Tetragonal SrAu2P from first principles

The starting structure is a calculated one from the Alexandria database (agm003171295).

How was it computed?
PBEsol: plane-wave DFT (Quantum ESPRESSO), gave the structure
HSE06: hybrid DFT (VASP), at the PBEsol geometry
SevenNet-0: machine-learned potential, relaxed for itself
r2SCAN: meta-GGA DFT (VASP), relaxed for itself

Computing times, on virtual CPUs of a shared Intel Xeon server
Method | k-points | One run
PBEsol (Quantum ESPRESSO) | 9×9×9 | 94 s on 2 CPUs
r2SCAN (VASP) | 9×9×9 | not given
HSE06 (VASP) | 8×8×8 | not given
SevenNet-0 | n/a | under 1 s on 1 CPU
One run is the wall time to compute the 4-atom cell from scratch, at fixed geometry with those k-points, plus any analysis of its bands, orbitals and charges, which differs between methods. HSE06 (VASP) takes its exact exchange from every second k-point along each axis.

The formation energy's elemental references include orthorhombic P. The Fermi velocity is from interpolated bands, which at times puts it 10 to 20% too low. HSE06 tends to make a metal's bands too wide and its moments too large, so a GGA is often nearer to measurement. The density of states is a broadened average over interpolated bands, and can be 20% or more from the value at the Fermi level itself.

Where are the atoms?
The crystal is tetragonal (I-4m2). Its primitive cell in POSCAR format:
SrAu2P
1.0
0 -4.3489 0
-4.3489 0 0
2.1745 -2.1745 -4.732
P Sr Au
1 1 2
Direct
0.25 0.25 0.5
0 0 0
0.3529 0.6471 0.2943
0.6471 0.3529 0.7057

What does the calculation predict?
Property | PBEsol | HSE06 | SevenNet-0 | r2SCAN
Formation energy (eV/atom) | −0.661 | n/a | −0.735 | −0.752
Volume per atom (Å³) | 22.37 | n/a | 24.27 | 23.00
Bulk modulus (GPa) | n/a | n/a | 66 | 80
Density of states at E_F (states/eV per atom) | 0.48 | 0.37 | n/a | 0.46
Shear modulus (GPa) | n/a | n/a | 10 | 21
Highest phonon at Γ (cm⁻¹) | n/a | n/a | 284 | 313
Mean Fermi velocity (10⁵ m/s) | 4.1 | 5.3 | n/a | 4.1

It has no band gap in PBEsol. It has none in HSE06 either.

What is known of its stability?
At 0 K, BEEF-vdW in the program VASP finds no imaginary vibration at the zone centre.